Relaxed structures: Ag2Na2Cl3Br

One point defect at a time was put into strained Ag2Na2Cl3Br: Cl-on-Br antisite; Na-on-Ag antisite (next to 6 Cl). The perfect cell has 32 atoms. Its lattice was held, and the atoms relaxed.

Ag2Na2Cl3Br (Pmm2), under +2.4% of biaxial strain in the (001) plane (on the ordered crystal's own axes), relaxed in PBE (VASP):
{"group": "Pmm2", "cell": {"a": 4.164, "b": 5.928, "c": 7.811}, "sites": [["Ag", "1a", 0, 0, 0.504], ["Ag", "1d", 0.5, 0.5, 0.2534], ["Br", "1b", 0, 0.5, 0.0039], ["Cl", "1b", 0, 0.5, 0.4899], ["Cl", "1c", 0.5, 0, 0.2658], ["Cl", "1c", 0.5, 0, 0.7454], ["Na", "1a", 0, 0, 0.0104], ["Na", "1d", 0.5, 0.5, 0.7272]]}

A neutral Cl-on-Br antisite in Ag2Na2Cl3Br (Pmm2), under +2.4% of biaxial strain in the (001) plane (on the ordered crystal's own axes), 32-atom cell, relaxed in PBE (VASP):
{"group": "Fmm2", "cell": {"a": 11.856, "b": 16.655, "c": 15.621}, "sites": [["Ag", "8b", 0.25, 0.25, 0.0018], ["Ag", "8c", 0, 0.1235, 0.8748], ["Ag", "8c", 0, 0.1249, 0.3773], ["Ag", "8d", 0.249, 0, 0.5016], ["Br", "4a", 0, 0, 0.2533], ["Br", "8c", 0, 0.2493, 0.7533], ["Cl", "4a", 0, 0, 0.495], ["Cl", "4a", 0, 0, 0.7471], ["Cl", "4a", 0, 0, 0.9916], ["Cl", "8c", 0, 0.2468, 0.4968], ["Cl", "16e", 0.2446, 0.1246, 0.8823], ["Cl", "16e", 0.2497, 0.1245, 0.1229], ["Na", "8b", 0.25, 0.25, 0.255], ["Na", "8c", 0, 0.1216, 0.6178], ["Na", "8c", 0, 0.1251, 0.1129], ["Na", "8d", 0.2419, 0, 0.7548]]}

A neutral Na-on-Ag antisite (next to 6 Cl) in Ag2Na2Cl3Br (Pmm2), under +2.4% of biaxial strain in the (001) plane (on the ordered crystal's own axes), 32-atom cell, relaxed in PBE (VASP):
{"group": "Fmm2", "cell": {"a": 11.856, "b": 16.655, "c": 15.621}, "sites": [["Ag", "4a", 0, 0, 0.7518], ["Ag", "8c", 0, 0.2488, 0.2515], ["Ag", "16e", 0.2489, 0.125, 0.1271], ["Br", "8b", 0.25, 0.25, 0.0023], ["Br", "8d", 0.2496, 0, 0.5026], ["Cl", "8b", 0.25, 0.25, 0.2451], ["Cl", "8c", 0, 0.1244, 0.8719], ["Cl", "8c", 0, 0.1245, 0.6341], ["Cl", "8c", 0, 0.1267, 0.3746], ["Cl", "8c", 0, 0.127, 0.1286], ["Cl", "8d", 0.2463, 0, 0.2462], ["Na", "4a", 0, 0, 0.0016], ["Na", "4a", 0, 0, 0.2494], ["Na", "4a", 0, 0, 0.5071], ["Na", "8c", 0, 0.2488, 0.5045], ["Na", "16e", 0.2487, 0.1257, 0.8646]]}
